Relaxed structures: MgYPd2

In MgYPd2, one Mg atom in 8 was replaced by Ag, Sn or Pb. All runs used one cell of 32 atoms, in which the atoms and the lattice relaxed.

MgYPd2 (P4/mmm), relaxed in PBEsol:
{"group": "P4/mmm", "cell": {"a": 3.356, "c": 6.492}, "sites": [["Mg", "1b", 0, 0, 0.5], ["Pd", "2h", 0.5, 0.5, 0.2728], ["Y", "1a", 0, 0, 0]]}

Ag substituting for Mg in MgYPd2 (P4/mmm), 1 in 8, relaxed in r2SCAN:
{"group": "I4/mmm", "cell": {"a": 9.636, "c": 12.881}, "sites": [["Ag", "2b", 0, 0, 0.5], ["Mg", "2a", 0, 0, 0], ["Mg", "4c", 0, 0.5, 0], ["Mg", "8h", 0.2494, 0.2494, 0.5], ["Pd", "16n", 0, 0.2467, 0.1133], ["Pd", "16n", 0, 0.2557, 0.3873], ["Y", "4d", 0, 0.5, 0.25], ["Y", "4e", 0, 0, 0.2576], ["Y", "8f", 0.25, 0.25, 0.25]]}

Ag substituting for Mg in MgYPd2 (P4/mmm), 1 in 8, relaxed in PBEsol:
{"group": "I4/mmm", "cell": {"a": 9.6, "c": 12.661}, "sites": [["Ag", "2b", 0, 0, 0.5], ["Mg", "2a", 0, 0, 0], ["Mg", "4c", 0, 0.5, 0], ["Mg", "8h", 0.249, 0.249, 0.5], ["Pd", "16n", 0, 0.2471, 0.1145], ["Pd", "16n", 0, 0.2548, 0.3863], ["Y", "4d", 0, 0.5, 0.25], ["Y", "4e", 0, 0, 0.2577], ["Y", "8f", 0.25, 0.25, 0.25]]}

Sn substituting for Mg in MgYPd2 (P4/mmm), 1 in 8, relaxed in r2SCAN:
{"group": "I4/mmm", "cell": {"a": 9.603, "c": 13.081}, "sites": [["Mg", "2a", 0, 0, 0], ["Mg", "4c", 0, 0.5, 0], ["Mg", "8h", 0.2473, 0.2473, 0], ["Pd", "16n", 0, 0.2494, 0.3869], ["Pd", "16n", 0, 0.2501, 0.1133], ["Sn", "2b", 0, 0, 0.5], ["Y", "4d", 0, 0.5, 0.25], ["Y", "4e", 0, 0, 0.249], ["Y", "8f", 0.25, 0.25, 0.25]]}

Sn substituting for Mg in MgYPd2 (P4/mmm), 1 in 8, relaxed in PBEsol:
{"group": "I4/mmm", "cell": {"a": 9.528, "c": 12.977}, "sites": [["Mg", "2a", 0, 0, 0], ["Mg", "4c", 0, 0.5, 0], ["Mg", "8h", 0.2475, 0.2475, 0], ["Pd", "16n", 0, 0.2492, 0.3861], ["Pd", "16n", 0, 0.2504, 0.1143], ["Sn", "2b", 0, 0, 0.5], ["Y", "4d", 0, 0.5, 0.25], ["Y", "4e", 0, 0, 0.2487], ["Y", "8f", 0.25, 0.25, 0.25]]}

Pb substituting for Mg in MgYPd2 (P4/mmm), 1 in 8, relaxed in r2SCAN:
{"group": "I4/mmm", "cell": {"a": 9.641, "c": 13.07}, "sites": [["Mg", "2a", 0, 0, 0], ["Mg", "4c", 0, 0.5, 0], ["Mg", "8h", 0.2468, 0.2468, 0], ["Pb", "2b", 0, 0, 0.5], ["Pd", "16n", 0, 0.2484, 0.1135], ["Pd", "16n", 0, 0.2567, 0.3852], ["Y", "4d", 0, 0.5, 0.25], ["Y", "4e", 0, 0, 0.2497], ["Y", "8f", 0.25, 0.25, 0.25]]}

Pb substituting for Mg in MgYPd2 (P4/mmm), 1 in 8, relaxed in PBEsol:
{"group": "I4/mmm", "cell": {"a": 9.564, "c": 12.965}, "sites": [["Mg", "2a", 0, 0, 0], ["Mg", "4c", 0, 0.5, 0], ["Mg", "8h", 0.2473, 0.2473, 0], ["Pb", "2b", 0, 0, 0.5], ["Pd", "16n", 0, 0.2488, 0.1144], ["Pd", "16n", 0, 0.2561, 0.3844], ["Y", "4d", 0, 0.5, 0.25], ["Y", "4e", 0, 0, 0.2494], ["Y", "8f", 0.25, 0.25, 0.25]]}
